Monoclinic Ta4Si3Ge from first principles

Ta4Si3Ge was modelled from Ti4Si3Ge (C2/m; itself made from TiSi by substitution) by replacing Ti by Ta.

How was it computed?
Structure relaxed by r2SCAN in our DFT code. Relaxed separately: PBEsol (our DFT code) and the machine-learned potential PET-MAD-S 1.6.

Computing times, on virtual CPUs of a shared AMD EPYC server
Method | k-points | One run
r2SCAN (our DFT code) | 6×6×14 | 83 s on 1 CPU
r2SCAN (GPAW) | 6×6×14 | not given
PBEsol (our DFT code) | 6×6×14 | 52 s on 1 CPU
OFR2 (VASP) | 6×6×14 | not given
HSE06 (our DFT code) | 5×5×11 | 64 s on 4 CPUs
PET-MAD-S 1.6 | n/a | under 1 s on 1 CPU
One run is the wall time to compute the 8-atom cell from scratch, at fixed geometry with those k-points, plus any analysis of its bands, orbitals and charges, which differs between methods.

The density of states is a broadened average over interpolated bands, and can be 20% or more from the value at the Fermi level itself.

Where are the atoms?
The crystal is monoclinic (C2/m). Its primitive cell in extended XYZ format, in Å:
8
Lattice="5.9925 -3.8027 -0.5169 5.9925 3.8027 -0.5169 -0.7147 0 2.8764" pbc="T T T"
Si 8.596 0 1.676
Si 0 0 0
Si 2.675 0 0.166
Ta 7.123 -1.955 0.855
Ta 4.147 1.955 0.987
Ta 7.123 1.955 0.855
Ta 4.147 -1.955 0.987
Ge 5.993 0 -0.517

What does the calculation predict?
Property | Method and value
Formation energy (eV/atom) | r2SCAN gives −0.199, PBEsol gives −0.270, PET-MAD-S 1.6 gives −0.208
Volume per atom (Å³) | r2SCAN gives 16.04, PBEsol gives 15.79, PET-MAD-S 1.6 gives 16.15
Bulk modulus (GPa) | PBEsol gives 178, PET-MAD-S 1.6 gives 155
Density of states at E_F (states/eV per atom) | r2SCAN gives 0.35, PBEsol gives 0.39
Shear modulus (GPa) | PBEsol gives 68, PET-MAD-S 1.6 gives 68
Debye temperature from elasticity (K) | PBEsol gives 323, PET-MAD-S 1.6 gives 323

It has no band gap in r2SCAN, and the states at the Fermi level are mainly Ta d. It has none in HSE06 either.

What is known of its stability?
At 0 K, PBEsol finds an imaginary vibration in a supercell of 160 atoms, which may only come from too few k-points.